Relaxed structures: SnO2

One point defect at a time was put into SnO2: O vacancy (site 2 of 2); Sn vacancy; Sn interstitial. The perfect cell has 48 atoms. Its lattice was held, and the atoms relaxed.

A neutral O vacancy (site 2 of 2) in SnO2 (Pbca), 48-atom cell, relaxed in PBEsol:
47
Lattice="-5.4977 0 -5.7546 5.4977 0 -5.7546 0 -9.6564 0" pbc="T T T"
O -0.188 -7.093 -10.796
O -0.944 -4.954 -9.532
O -1.836 -0.101 -9.541
O 0.131 -2.222 -9.403
Sn 0.767 -6.073 -9.219
Sn 1.959 -1.286 -9.216
Sn -0.77 -3.53 -8.077
Sn -1.973 -8.404 -8.037
O -0.157 -7.399 -7.923
O -2.576 -2.557 -7.933
O 2.926 -2.567 -7.927
O 1.854 -9.568 -7.673
O 0.939 -4.672 -7.747
O -1.788 -4.676 -6.658
O 3.677 -4.705 -6.657
O -0.946 -9.526 -6.643
O -2.913 -7.378 -6.458
O 0.181 -2.533 -6.491
O 2.617 -7.449 -6.413
Sn -3.518 -3.573 -6.359
Sn -4.686 -8.386 -6.312
Sn 0.773 -8.412 -6.333
Sn 1.969 -3.563 -6.34
Sn 4.698 -1.136 -5.284
Sn -1.964 -6.066 -5.174
Sn 3.519 -6.073 -5.152
Sn -0.776 -1.275 -5.16
O -2.58 -2.266 -5.055
O -0.183 -7.113 -5.039
O 2.912 -2.275 -5.047
O -3.683 -4.961 -4.856
O 1.787 -4.978 -4.87
O -4.523 -0.074 -4.807
O 0.92 -0.128 -4.835
O -0.946 -4.982 -3.755
O -1.78 -0.179 -3.713
O -2.934 -7.099 -3.594
O 2.572 -7.092 -3.569
O 0.18 -2.304 -3.603
Sn 0.774 -6.099 -3.467
Sn 1.975 -1.267 -3.476
Sn -2.002 -8.378 -2.315
Sn -0.769 -3.58 -2.279
O -0.179 -7.458 -2.149
O 1.792 -9.541 -1.961
O 0.931 -4.738 -1.963
O 0.204 -2.539 -0.754

A neutral Sn vacancy in SnO2 (Pbca), 48-atom cell, spin-polarized, relaxed in PBEsol:
47
Lattice="-5.4977 0 -5.7546 5.4977 0 -5.7546 0 -9.6564 0" pbc="T T T"
O -0.101 -7.004 -10.828
O -1.296 -4.621 -9.691
O -1.798 -0.134 -9.526
O 0.188 -2.275 -9.31
Sn 1.969 -1.26 -9.215
Sn -1.971 -8.395 -8.031
Sn -0.73 -3.63 -8.027
O -0.237 -7.353 -7.89
O -2.547 -2.553 -7.925
O 2.926 -2.567 -7.938
O 1.82 -9.541 -7.713
O 0.966 -4.725 -7.727
O 3.681 -4.719 -6.678
O -0.959 -9.548 -6.63
O 4.581 -9.523 -6.616
O -1.8 -4.723 -6.628
O -2.93 -7.368 -6.462
O 2.592 -7.398 -6.452
Sn 0.757 -8.377 -6.38
Sn -3.511 -3.556 -6.383
O 0.172 -2.569 -6.439
Sn -4.701 -8.375 -6.297
Sn 1.989 -3.569 -6.348
Sn 3.598 -6.129 -5.173
Sn -0.759 -1.272 -5.162
O -0.16 -7.044 -5.089
Sn -2.053 -6.093 -5.111
O 2.898 -2.227 -5.082
Sn 4.731 -1.282 -5.14
O -2.571 -2.298 -5.028
O -3.804 -4.945 -4.88
O 1.848 -4.955 -4.832
O -4.551 -0.147 -4.847
O 0.931 -0.104 -4.845
O -0.969 -4.977 -3.761
O -2.803 -7.343 -3.701
O -1.784 -0.168 -3.743
O 2.593 -7.097 -3.596
O 0.183 -2.273 -3.571
Sn 0.777 -6.115 -3.473
Sn 1.978 -1.239 -3.463
Sn -0.775 -3.583 -2.281
Sn -1.94 -8.419 -2.237
O -0.135 -7.404 -2.167
O 1.813 -9.516 -1.961
O 0.949 -4.697 -2.009
O 0.172 -2.558 -0.711

A neutral Sn interstitial in SnO2 (Pbca), 48-atom cell, relaxed in PBEsol:
49
Lattice="-5.4977 0 -5.7546 5.4977 0 -5.7546 0 -9.6564 0" pbc="T T T"
O -0.278 -7.199 -10.927
O -0.82 -5.065 -9.504
O -1.688 -0.107 -9.496
Sn 0.773 -6.408 -9.433
O 0.174 -2.365 -9.426
Sn 1.949 -1.348 -9.176
Sn 2.572 -4.948 -8.205
Sn -1.981 -8.374 -8.065
Sn -0.754 -3.606 -8.067
O -0.174 -7.448 -7.964
O -2.561 -2.603 -8.014
O 2.419 -2.841 -7.881
O 1.813 -9.552 -7.712
O 0.738 -4.687 -7.1
O -3.036 -7.277 -6.653
O -1.81 -4.729 -6.719
O 0 -2.249 -6.662
O 4.563 -9.535 -6.64
O 2.583 -7.277 -6.6
O -1.057 -9.289 -6.469
O 3.644 -4.626 -6.529
Sn -4.703 -8.459 -6.407
Sn -3.458 -3.589 -6.368
Sn 0.812 -8.365 -6.345
Sn 1.602 -3.313 -5.885
Sn -1.91 -6.194 -5.315
Sn -0.82 -1.173 -5.191
Sn 4.833 -1.222 -5.152
O -0.038 -6.978 -5.119
Sn 3.468 -6.051 -5.113
O 3.043 -2.147 -5.119
O -2.544 -2.308 -5.012
O -3.637 -5.029 -4.927
O -4.478 -0.076 -4.8
O 0.939 -0.044 -4.824
O 1.878 -4.858 -4.577
O 0.57 -2.47 -4.113
O -2.815 -7.503 -3.934
O 2.525 -7.167 -3.655
O -1.133 -5.129 -3.695
Sn 2.094 -1.199 -3.527
O -1.661 -0.456 -3.499
Sn 0.744 -6.058 -3.378
Sn -1.959 -8.467 -2.329
Sn -0.586 -3.138 -2.331
O -0.168 -7.468 -2.227
O 1.856 -9.582 -1.982
O 0.849 -4.652 -1.927
O 0.434 -2.358 -0.687
